Computed properties of BaRu2BP (I4mm)

This crystal was built from BaIr2BP (I4mm) by replacing Ir by Ru.

The geometry is from r2SCAN (our DFT code, 500 eV cutoff) under symmetry constraints. Values from the hybrid HSE06 (our DFT code) follow a separate relaxation.

Computing times, on virtual CPUs of a shared AMD EPYC server
Method | k-points | One run
r2SCAN (our DFT code) | 10×10×10 | 69 s on 1 CPU
r2SCAN+D3(BJ)-ATM (our DFT code) | 10×10×10 | 96 s on 1 CPU
OFR2 (VASP) | 10×10×10 | not given
HSE06 (our DFT code) | 8×8×8 | 52 s on 4 CPUs
HISS (our DFT code) | 8×8×8 | 69 s on 4 CPUs
One run is the wall time to compute the 5-atom cell from scratch, at fixed geometry with those k-points, plus any analysis of its bands, orbitals and charges, which differs between methods.

The formation energy's elemental references include orthorhombic P. The plasma energy is the unscreened one, from the bands' slopes on the Fermi surface, which was sampled on a fine grid of its own, and not on the k-mesh. It is not the plasmon's energy, which is shifted by transitions between bands. Among metals that have been measured, Drude fits to optical data mostly come within 10% of such values for simple and noble metals. They are up to about 40% lower for transition metals and their compounds, and lower still for strongly correlated ones. The mean over directions is a root mean square. The resistivity is only the part that phonons cause in a perfect, ordered crystal, by the Boltzmann equation with harmonic phonons and no thermal expansion. In tests, half of 74 compounds measured 1.1 to 2 times r2SCAN's value, or 1.2 to 2.1 times PBEsol's, in part from their defects. A quarter measured more, carbides often several times as much, and a few about a third less than was computed. The mean over directions is the inverse of the mean conductivity, and is near a polycrystal's value. HSE06 tends to make a metal's bands too wide and its moments too large, so a GGA is often nearer to measurement.

The crystal is tetragonal, I4mm (No. 107), with a = 4.038 Å, c = 11.550 Å. Its sites are B 2a (0, 0, 0.3106); P 2a (0, 0, 0.6618); Ba 2a (0, 0, 0.9960); Ru 4b (0, 1/2, 0.2545).

Method | Formation energy (eV/atom) | Volume per atom (Å³) | Resistivity from phonons at 300 K (mean over directions), in μΩ cm | Drude plasma energy (mean over directions), in eV
r2SCAN | −0.735 | 18.83 | 21.2 | 2.68
HSE06 | −0.772 | 18.63 | n/a | n/a

It has no band gap in r2SCAN. It has none in HSE06 or HISS either.

At 0 K, r2SCAN finds no imaginary vibration in a supercell of 320 atoms.